Relaxed structures: GeBiSbTe4

In GeBiSbTe4, one Te atom in 16 (next to 3 Bi) was replaced by P or Se. All runs used one cell of 28 atoms, in which the atoms and the lattice relaxed.

P substituting for Te (next to 3 Bi) in GeBiSbTe4 (R3m), 1 in 16, relaxed in r2SCAN+rVV10 (VASP):
{"group": "R3m", "cell": {"a": 8.499, "c": 41.49}, "sites": [["Bi", "3a", 0, 0, 0.9228], ["Bi", "9b", 0.1776, 0.3551, 0.2611], ["Ge", "3a", 0, 0, 0.495], ["Ge", "9b", 0.1699, 0.3398, 0.8345], ["P", "3a", 0, 0, 0.6294], ["Sb", "3a", 0, 0, 0.0726], ["Sb", "9b", 0.1677, 0.3353, 0.4109], ["Te", "3a", 0, 0, 0.2054], ["Te", "3a", 0, 0, 0.3692], ["Te", "3a", 0, 0, 0.7911], ["Te", "9b", 0.001, 0.5005, 0.2056], ["Te", "9b", 0.0014, 0.5007, 0.7909], ["Te", "9b", 0.0044, 0.5022, 0.6344], ["Te", "9b", 0.0069, 0.5035, 0.3676]]}

P substituting for Te (next to 3 Bi) in GeBiSbTe4 (R3m), 1 in 16, relaxed in rev-vdW-DF2 (VASP):
{"group": "R3m", "cell": {"a": 8.55, "c": 41.063}, "sites": [["Bi", "3a", 0, 0, 0.076], ["Bi", "9b", 0.0222, 0.5111, 0.0712], ["Ge", "3a", 0, 0, 0.5046], ["Ge", "9b", 0.0073, 0.5036, 0.4989], ["P", "3a", 0, 0, 0.3682], ["Sb", "3a", 0, 0, 0.9286], ["Sb", "9b", 0.0025, 0.5012, 0.9237], ["Te", "3a", 0, 0, 0.2093], ["Te", "3a", 0, 0, 0.6328], ["Te", "3a", 0, 0, 0.7934], ["Te", "9b", 0.1676, 0.3352, 0.1271], ["Te", "9b", 0.168, 0.3359, 0.5431], ["Te", "9b", 0.1686, 0.3372, 0.697], ["Te", "9b", 0.1708, 0.3416, 0.9679]]}

P substituting for Te (next to 3 Bi) in GeBiSbTe4 (R3m), 1 in 16, relaxed in LDA (CP2K):
{"group": "R3m", "cell": {"a": 8.436, "c": 40.312}, "sites": [["Bi", "3a", 0, 0, 0.9241], ["Bi", "9b", 0.1776, 0.3551, 0.2623], ["Ge", "3a", 0, 0, 0.4957], ["Ge", "9b", 0.1702, 0.3404, 0.8345], ["P", "3a", 0, 0, 0.6324], ["Sb", "3a", 0, 0, 0.0712], ["Sb", "9b", 0.1678, 0.3357, 0.4096], ["Te", "3a", 0, 0, 0.2064], ["Te", "3a", 0, 0, 0.3667], ["Te", "3a", 0, 0, 0.7909], ["Te", "9b", 0.0019, 0.501, 0.2059], ["Te", "9b", 0.0025, 0.5013, 0.7903], ["Te", "9b", 0.0037, 0.5018, 0.6368], ["Te", "9b", 0.0088, 0.5044, 0.3649]]}

Se substituting for Te (next to 3 Bi) in GeBiSbTe4 (R3m), 1 in 16, relaxed in r2SCAN+rVV10 (VASP) (doubtful: two programs disagree under rev-vdW-DF2):
{"group": "R3m", "cell": {"a": 8.564, "c": 41.708}, "sites": [["Bi", "3a", 0, 0, 0.9232], ["Bi", "9b", 0.1693, 0.3386, 0.2567], ["Ge", "3a", 0, 0, 0.4984], ["Ge", "9b", 0.167, 0.334, 0.8325], ["Sb", "3a", 0, 0, 0.0767], ["Sb", "9b", 0.1668, 0.3337, 0.4114], ["Se", "3a", 0, 0, 0.6265], ["Te", "3a", 0, 0, 0.2068], ["Te", "3a", 0, 0, 0.3709], ["Te", "3a", 0, 0, 0.7928], ["Te", "9b", 0.0003, 0.5001, 0.2058], ["Te", "9b", 0.0006, 0.5003, 0.6323], ["Te", "9b", 0.0014, 0.5007, 0.7925], ["Te", "9b", 0.0037, 0.5019, 0.3704]]}

Se substituting for Te (next to 3 Bi) in GeBiSbTe4 (R3m), 1 in 16, relaxed in rev-vdW-DF2 (VASP) (doubtful: two programs disagree under rev-vdW-DF2):
{"group": "R3m", "cell": {"a": 8.616, "c": 41.098}, "sites": [["Bi", "3a", 0, 0, 0.0755], ["Bi", "9b", 0.0056, 0.5028, 0.075], ["Ge", "3a", 0, 0, 0.5017], ["Ge", "9b", 0.0009, 0.5004, 0.5008], ["Sb", "3a", 0, 0, 0.9251], ["Sb", "9b", 0.0005, 0.5002, 0.9235], ["Se", "3a", 0, 0, 0.3706], ["Te", "3a", 0, 0, 0.2079], ["Te", "3a", 0, 0, 0.6317], ["Te", "3a", 0, 0, 0.7921], ["Te", "9b", 0.1669, 0.3338, 0.1267], ["Te", "9b", 0.1671, 0.3341, 0.6984], ["Te", "9b", 0.1676, 0.3351, 0.5417], ["Te", "9b", 0.169, 0.338, 0.9657]]}

Se substituting for Te (next to 3 Bi) in GeBiSbTe4 (R3m), 1 in 16, relaxed in LDA (CP2K):
{"group": "R3m", "cell": {"a": 8.505, "c": 40.249}, "sites": [["Bi", "3a", 0, 0, 0.9246], ["Bi", "9b", 0.1697, 0.3394, 0.2587], ["Ge", "3a", 0, 0, 0.4982], ["Ge", "9b", 0.1672, 0.3343, 0.8328], ["Sb", "3a", 0, 0, 0.0743], ["Sb", "9b", 0.1669, 0.3338, 0.4097], ["Se", "3a", 0, 0, 0.6303], ["Te", "3a", 0, 0, 0.2079], ["Te", "3a", 0, 0, 0.3675], ["Te", "3a", 0, 0, 0.7922], ["Te", "9b", 0.0006, 0.5003, 0.2065], ["Te", "9b", 0.001, 0.5005, 0.6356], ["Te", "9b", 0.0018, 0.5009, 0.7917], ["Te", "9b", 0.0052, 0.5026, 0.3668]]}
